Relaxed structures: CuInSe2

In CuInSe2, one In atom in 8 was replaced by Al, Ga or Cd. All runs used one cell of 32 atoms, in which the atoms and the lattice relaxed.

Cd substituting for In in CuInSe2 (I-42d), 1 in 8, relaxed in PBEsol (GPAW):
{"group": "I-4", "cell": {"a": 8.125, "c": 23.307}, "sites": [["Cd", "2b", 0, 0, 0.5], ["Cu", "4e", 0, 0, 0.2517], ["Cu", "4f", 0, 0.5, 0.5008], ["Cu", "8g", 0.2469, 0.2503, 0.8748], ["In", "2a", 0, 0, 0], ["In", "2c", 0, 0.5, 0.25], ["In", "2d", 0, 0.5, 0.75], ["In", "8g", 0.2454, 0.2518, 0.6237], ["Se", "8g", 0.0152, 0.2313, 0.8116], ["Se", "8g", 0.0161, 0.7331, 0.0626], ["Se", "8g", 0.0164, 0.2348, 0.3134], ["Se", "8g", 0.019, 0.7329, 0.5626]]}
